Relaxed structures: PbSi2C3

In PbSi2C3, one Si atom in 12 (site 1 of 4) was replaced by P or Ga. All runs used one cell of 36 atoms, in which the atoms and the lattice relaxed.

P substituting for Si (site 1 of 4) in PbSi2C3 (P3m1), 1 in 12, relaxed in r2SCAN (VASP):
{"group": "P31m", "cell": {"a": 5.674, "c": 16.44}, "sites": [["C", "1a", 0, 0, 0.043], ["C", "1a", 0, 0, 0.7488], ["C", "2b", "1/3", "2/3", 0.0415], ["C", "2b", "1/3", "2/3", 0.7428], ["C", "3c", 0, 0.3235, 0.8907], ["C", "3c", 0, 0.3333, 0.3411], ["C", "3c", 0, 0.6663, 0.1929], ["C", "3c", 0, 0.6675, 0.5459], ["P", "1a", 0, 0, 0.8531], ["Pb", "3c", 0, 0.3332, 0.4829], ["Pb", "3c", 0, 0.6681, 0.6805], ["Si", "1a", 0, 0, 0.1578], ["Si", "2b", "1/3", "2/3", 0.1571], ["Si", "2b", "1/3", "2/3", 0.8529], ["Si", "3c", 0, 0.331, 0.0071], ["Si", "3c", 0, 0.6666, 0.3079]]}

P substituting for Si (site 1 of 4) in PbSi2C3 (P3m1), 1 in 12, relaxed in PBEsol (VASP):
{"group": "P31m", "cell": {"a": 5.667, "c": 16.37}, "sites": [["C", "1a", 0, 0, 0.0428], ["C", "1a", 0, 0, 0.7477], ["C", "2b", "1/3", "2/3", 0.0412], ["C", "2b", "1/3", "2/3", 0.7421], ["C", "3c", 0, 0.3227, 0.89], ["C", "3c", 0, 0.3333, 0.342], ["C", "3c", 0, 0.6663, 0.1931], ["C", "3c", 0, 0.6676, 0.5459], ["P", "1a", 0, 0, 0.8531], ["Pb", "3c", 0, 0.3333, 0.4829], ["Pb", "3c", 0, 0.668, 0.68], ["Si", "1a", 0, 0, 0.1583], ["Si", "2b", "1/3", "2/3", 0.1574], ["Si", "2b", "1/3", "2/3", 0.8531], ["Si", "3c", 0, 0.331, 0.0071], ["Si", "3c", 0, 0.6666, 0.3087]]}

Ga substituting for Si (site 1 of 4) in PbSi2C3 (P3m1), 1 in 12, relaxed in r2SCAN (VASP):
{"group": "P31m", "cell": {"a": 5.7, "c": 16.512}, "sites": [["C", "1a", 0, 0, 0.0419], ["C", "1a", 0, 0, 0.7365], ["C", "2b", "1/3", "2/3", 0.0444], ["C", "2b", "1/3", "2/3", 0.7431], ["C", "3c", 0, 0.3334, 0.3419], ["C", "3c", 0, 0.3558, 0.892], ["C", "3c", 0, 0.6651, 0.5447], ["C", "3c", 0, 0.667, 0.1942], ["Ga", "1a", 0, 0, 0.8576], ["Pb", "3c", 0, 0.3327, 0.4822], ["Pb", "3c", 0, 0.6646, 0.6793], ["Si", "1a", 0, 0, 0.1559], ["Si", "2b", "1/3", "2/3", 0.1572], ["Si", "2b", "1/3", "2/3", 0.8576], ["Si", "3c", 0, 0.3378, 0.0053], ["Si", "3c", 0, 0.667, 0.3078]]}

Ga substituting for Si (site 1 of 4) in PbSi2C3 (P3m1), 1 in 12, relaxed in PBEsol (VASP):
{"group": "P31m", "cell": {"a": 5.688, "c": 16.474}, "sites": [["C", "1a", 0, 0, 0.0418], ["C", "1a", 0, 0, 0.7364], ["C", "2b", "1/3", "2/3", 0.0442], ["C", "2b", "1/3", "2/3", 0.7426], ["C", "3c", 0, 0.3334, 0.3425], ["C", "3c", 0, 0.3544, 0.8916], ["C", "3c", 0, 0.6651, 0.5447], ["C", "3c", 0, 0.6671, 0.1943], ["Ga", "1a", 0, 0, 0.8572], ["Pb", "3c", 0, 0.3327, 0.4821], ["Pb", "3c", 0, 0.6646, 0.6788], ["Si", "1a", 0, 0, 0.1563], ["Si", "2b", "1/3", "2/3", 0.1575], ["Si", "2b", "1/3", "2/3", 0.8574], ["Si", "3c", 0, 0.3373, 0.0054], ["Si", "3c", 0, 0.667, 0.3084]]}
